Relaxed structures: WSi2

In WSi2, every W atom was replaced by V, Nb, Mo or Ta. Each began in the structure of WSi2, and the atoms and the lattice relaxed within its symmetry.

NbSi2 (I4/mmm), relaxed in PBE (VASP):
{"group": "I4/mmm", "cell": {"a": 3.282, "c": 8.252}, "sites": [["Nb", "2a", 0, 0, 0], ["Si", "4e", 0, 0, 0.3315]]}

TaSi2 (I4/mmm), held on the lattice of WSi2, relaxed in PBE (VASP):
{"group": "I4/mmm", "cell": {"a": 3.229, "c": 7.869}, "sites": [["Si", "4e", 0, 0, 0.3316], ["Ta", "2a", 0, 0, 0]]}
